Relaxed structures: Al3As2Sb

One point defect at a time was put into Al3As2Sb: Al vacancy (next to 4 As); Al interstitial. The perfect cell has 24 atoms. Its lattice was held, and the atoms relaxed.

A neutral Al vacancy (next to 4 As) in Al3As2Sb (P3m1), 24-atom cell, relaxed in r2SCAN (VASP):
{"group": "P3m1", "cell": {"a": 8.263, "c": 10.147}, "sites": [["Al", "1b", "1/3", "2/3", 0.685], ["Al", "1c", "2/3", "1/3", 0.3137], ["Al", "3d", 0.0054, 0.5027, 0.0035], ["Al", "3d", 0.1656, 0.3312, 0.3063], ["Al", "3d", 0.3284, 0.1642, 0.6893], ["As", "1a", 0, 0, 0.7669], ["As", "1c", "2/3", "1/3", 0.0728], ["As", "3d", 0.1625, 0.3249, 0.0684], ["As", "3d", 0.5003, 0.0006, 0.7583], ["Sb", "1b", "1/3", "2/3", 0.4188], ["Sb", "3d", 0.3316, 0.1658, 0.4218]]}

A neutral Al vacancy (next to 4 As) in Al3As2Sb (P3m1), 24-atom cell, relaxed in PBE (CP2K):
{"group": "P3m1", "cell": {"a": 8.354, "c": 10.242}, "sites": [["Al", "1b", "1/3", "2/3", 0.6845], ["Al", "1c", "2/3", "1/3", 0.3146], ["Al", "3d", 0.0073, 0.5037, 0.005], ["Al", "3d", 0.1658, 0.3316, 0.3053], ["Al", "3d", 0.3271, 0.1636, 0.6892], ["As", "1a", 0, 0, 0.7731], ["As", "1c", "2/3", "1/3", 0.073], ["As", "3d", 0.1593, 0.3186, 0.0665], ["As", "3d", 0.5003, 0.0007, 0.7588], ["Sb", "1b", "1/3", "2/3", 0.4175], ["Sb", "3d", 0.3306, 0.1653, 0.4211]]}

A neutral Al interstitial in Al3As2Sb (P3m1), 24-atom cell, relaxed in r2SCAN (VASP):
{"group": "P3m1", "cell": {"a": 8.263, "c": 10.147}, "sites": [["Al", "1a", 0, 0, 0.3033], ["Al", "1a", 0, 0, 0.5691], ["Al", "1b", "1/3", "2/3", 0.0069], ["Al", "1c", "2/3", "1/3", 0.6871], ["Al", "3d", 0.1701, 0.3402, 0.6881], ["Al", "3d", 0.3367, 0.1683, 0.9992], ["Al", "3d", 0.5039, 0.0077, 0.3144], ["As", "1a", 0, 0, 0.0652], ["As", "1b", "1/3", "2/3", 0.7653], ["As", "3d", 0.337, 0.1685, 0.7573], ["As", "3d", 0.5006, 0.0012, 0.0747], ["Sb", "1c", "2/3", "1/3", 0.4247], ["Sb", "3d", 0.1702, 0.3403, 0.4176]]}

A neutral Al interstitial in Al3As2Sb (P3m1), 24-atom cell, relaxed in PBEsol (GPAW):
{"group": "P3m1", "cell": {"a": 8.257, "c": 10.133}, "sites": [["Al", "1a", 0, 0, 0.3028], ["Al", "1a", 0, 0, 0.573], ["Al", "1b", "1/3", "2/3", 0.0121], ["Al", "1c", "2/3", "1/3", 0.6857], ["Al", "3d", 0.1726, 0.3452, 0.688], ["Al", "3d", 0.3355, 0.1677, 0.9981], ["Al", "3d", 0.5041, 0.0082, 0.3148], ["As", "1a", 0, 0, 0.0636], ["As", "1b", "1/3", "2/3", 0.7699], ["As", "3d", 0.3345, 0.1673, 0.7544], ["As", "3d", 0.5011, 0.0022, 0.074], ["Sb", "1c", "2/3", "1/3", 0.4249], ["Sb", "3d", 0.1699, 0.3399, 0.4184]]}

A neutral Al interstitial in Al3As2Sb (P3m1), 24-atom cell, relaxed in PBE (CP2K):
{"group": "P3m1", "cell": {"a": 8.354, "c": 10.242}, "sites": [["Al", "1a", 0, 0, 0.3041], ["Al", "1a", 0, 0, 0.5736], ["Al", "1b", "1/3", "2/3", 0.0093], ["Al", "1c", "2/3", "1/3", 0.6858], ["Al", "3d", 0.1714, 0.3427, 0.6873], ["Al", "3d", 0.3359, 0.168, 0.999], ["Al", "3d", 0.5041, 0.0081, 0.315], ["As", "1a", 0, 0, 0.0653], ["As", "1b", "1/3", "2/3", 0.767], ["As", "3d", 0.3357, 0.1679, 0.7561], ["As", "3d", 0.5008, 0.0016, 0.0746], ["Sb", "1c", "2/3", "1/3", 0.4239], ["Sb", "3d", 0.17, 0.34, 0.4169]]}
